Relaxed structures: Ta2Pt9Ag

One point defect at a time was put into Ta2Pt9Ag: Pt vacancy (site 2 of 4); Pt vacancy (site 3 of 4). The perfect cell has 24 atoms. Its lattice was held, and the atoms relaxed.

A neutral Pt vacancy (site 2 of 4) in Ta2Pt9Ag (P4/mmm), 24-atom cell, relaxed in r2SCAN:
{"group": "Fmmm", "cell": {"a": 7.966, "b": 7.966, "c": 23.663}, "sites": [["Ag", "8d", 0.25, 0, 0.25], ["Pt", "4a", 0, 0, 0], ["Pt", "8c", 0, 0.25, 0.25], ["Pt", "8e", 0.25, 0.25, 0], ["Pt", "8i", 0, 0, 0.1612], ["Pt", "8i", 0, 0, 0.3381], ["Pt", "16j", 0.25, 0.25, 0.1615], ["Pt", "16m", 0, 0.24, 0.4206], ["Ta", "16n", 0.2481, 0, 0.4141]]}

A neutral Pt vacancy (site 2 of 4) in Ta2Pt9Ag (P4/mmm), 24-atom cell, relaxed in PBEsol:
{"group": "Fmmm", "cell": {"a": 7.92, "b": 7.92, "c": 23.541}, "sites": [["Ag", "8d", 0.25, 0, 0.25], ["Pt", "4a", 0, 0, 0], ["Pt", "8c", 0, 0.25, 0.25], ["Pt", "8e", 0.25, 0.25, 0], ["Pt", "8i", 0, 0, 0.1618], ["Pt", "8i", 0, 0, 0.3378], ["Pt", "16j", 0.25, 0.25, 0.162], ["Pt", "16m", 0, 0.2419, 0.4201], ["Ta", "16n", 0.2482, 0, 0.4144]]}

A neutral Pt vacancy (site 3 of 4) in Ta2Pt9Ag (P4/mmm), 24-atom cell, relaxed in r2SCAN:
{"group": "I4mm", "cell": {"a": 5.633, "c": 23.663}, "sites": [["Ag", "4b", 0, 0.5, 0.4988], ["Pt", "2a", 0, 0, 0.0007], ["Pt", "2a", 0, 0, 0.1708], ["Pt", "2a", 0, 0, 0.4982], ["Pt", "2a", 0, 0, 0.6683], ["Pt", "2a", 0, 0, 0.8318], ["Pt", "8c", 0.2438, 0.2438, 0.4099], ["Pt", "8c", 0.2479, 0.2479, 0.2524], ["Pt", "8c", 0.2498, 0.2498, 0.0878], ["Ta", "4b", 0, 0.5, 0.1638], ["Ta", "4b", 0, 0.5, 0.3363]]}

A neutral Pt vacancy (site 3 of 4) in Ta2Pt9Ag (P4/mmm), 24-atom cell, relaxed in PBEsol:
{"group": "I4mm", "cell": {"a": 5.6, "c": 23.541}, "sites": [["Ag", "4b", 0, 0.5, 0.4989], ["Pt", "2a", 0, 0, 0.0002], ["Pt", "2a", 0, 0, 0.1704], ["Pt", "2a", 0, 0, 0.4985], ["Pt", "2a", 0, 0, 0.668], ["Pt", "2a", 0, 0, 0.8321], ["Pt", "8c", 0.2441, 0.2441, 0.4106], ["Pt", "8c", 0.248, 0.248, 0.2523], ["Pt", "8c", 0.2497, 0.2497, 0.0873], ["Ta", "4b", 0, 0.5, 0.164], ["Ta", "4b", 0, 0.5, 0.3363]]}
